Relaxed structures: Nb2TaCN2

Films of Nb2TaCN2 with (110) faces were cut to different thicknesses. Each has the bulk's composition, and bare surfaces. The in-plane lattice was held at the bulk's, and all atoms relaxed.

The (110) surface of Nb2TaCN2 (I4mm), 4.4 Å film, relaxed in r2SCAN (VASP):
12
Lattice="4.4305 0 0 -2.2152 6.7101 0 0 0 15.1982" pbc="T T F"
C 2.215 4.444 6.259
N 2.215 0.062 6.449
N 0 2.208 6.48
Ta 2.215 2.343 6.627
Nb 0 4.501 6.605
Nb 2.215 6.572 6.619
Ta 0 2.343 8.572
Nb 2.215 4.501 8.594
Nb 0 6.572 8.579
N 0 0.062 8.749
N 2.215 2.208 8.718
C 0 4.444 8.94

The (110) surface of Nb2TaCN2 (I4mm), 4.4 Å film, relaxed in PBEsol (GPAW):
12
Lattice="4.3961 0 0 -2.1981 6.6241 0 0 0 15.1982" pbc="T T F"
C 2.198 4.396 6.292
N 2.198 0.043 6.445
N 0 2.187 6.469
Ta 2.198 2.286 6.628
Nb 0 4.441 6.607
Nb 2.198 6.52 6.625
Ta 0 2.286 8.57
Nb 2.198 4.441 8.591
Nb 0 6.52 8.573
N 2.198 2.187 8.73
N 0 0.043 8.753
C 0 4.396 8.907

The (110) surface of Nb2TaCN2 (I4mm), 6.6 Å film, relaxed in r2SCAN (VASP):
18
Lattice="4.4305 0 0 -2.2152 6.7101 0 0 0 17.3965" pbc="T T F"
C 2.215 4.43 6.252
N 2.215 0.083 6.435
N 0 2.182 6.479
Nb 0 4.425 6.628
Nb 2.215 6.531 6.61
Ta 2.215 2.333 6.652
N 0 0.153 8.698
Ta 0 2.295 8.698
N 2.215 2.252 8.698
C 0 4.443 8.698
Nb 2.215 4.662 8.698
Nb 0 6.619 8.698
Ta 2.215 2.333 10.745
Nb 0 4.425 10.769
Nb 2.215 6.531 10.787
N 0 2.182 10.917
N 2.215 0.083 10.962
C 2.215 4.43 11.144

The (110) surface of Nb2TaCN2 (I4mm), 6.6 Å film, relaxed in PBEsol (GPAW):
18
Lattice="4.3961 0 0 -2.1981 6.6241 0 0 0 17.3965" pbc="T T F"
C 2.198 4.388 6.329
N 2.198 0.05 6.402
N 0 2.182 6.456
Nb 0 4.449 6.64
Ta 2.198 2.265 6.663
Nb 2.198 6.522 6.664
Nb 2.198 0.006 8.698
Ta 0 2.197 8.698
N 2.198 2.241 8.698
C 0 4.41 8.698
Nb 2.198 4.435 8.698
N 2.198 6.614 8.698
Ta 2.198 2.265 10.734
Nb 2.198 6.522 10.732
Nb 0 4.449 10.756
N 0 2.182 10.941
N 2.198 0.05 10.994
C 2.198 4.388 11.068

The (110) surface of Nb2TaCN2 (I4mm), 8.8 Å film, relaxed in r2SCAN (VASP):
24
Lattice="4.4305 0 0 -2.2152 6.7101 0 0 0 19.5948" pbc="T T F"
C 2.215 4.425 6.191
N 2.215 0.092 6.348
N 0 2.2 6.486
Ta 2.215 2.343 6.606
Nb 0 4.526 6.565
Nb 2.215 6.55 6.576
Ta 0 2.347 8.632
Nb 2.215 4.498 8.618
Nb 0 6.562 8.555
N 0 0.07 8.701
N 2.215 2.2 8.696
C 0 4.448 8.732
N 2.215 0.07 10.894
N 0 2.2 10.899
C 2.215 4.448 10.863
Ta 2.215 2.347 10.963
Nb 0 4.498 10.976
Nb 2.215 6.562 11.04
Ta 0 2.343 12.988
Nb 2.215 4.526 13.029
Nb 0 6.55 13.019
N 2.215 2.2 13.109
N 0 0.092 13.247
C 0 4.425 13.404

The (110) surface of Nb2TaCN2 (I4mm), 8.8 Å film, relaxed in PBEsol (GPAW):
24
Lattice="4.3961 0 0 -2.1981 6.6241 0 0 0 19.5948" pbc="T T F"
N 2.198 0.043 6.345
C 2.198 4.382 6.293
N 0 2.191 6.439
Ta 2.198 2.268 6.63
Nb 0 4.447 6.594
Nb 2.198 6.519 6.623
Ta 0 2.224 8.629
Nb 0 6.574 8.577
N 0 0.024 8.738
N 2.198 2.216 8.715
C 0 4.396 8.698
Nb 2.198 4.46 8.691
N 2.198 0.024 10.856
N 0 2.216 10.88
C 2.198 4.396 10.897
Nb 0 4.46 10.904
Ta 2.198 2.224 10.965
Nb 2.198 6.574 11.018
Ta 0 2.268 12.965
Nb 2.198 4.447 13
Nb 0 6.519 12.972
N 2.198 2.191 13.156
N 0 0.043 13.25
C 0 4.382 13.302
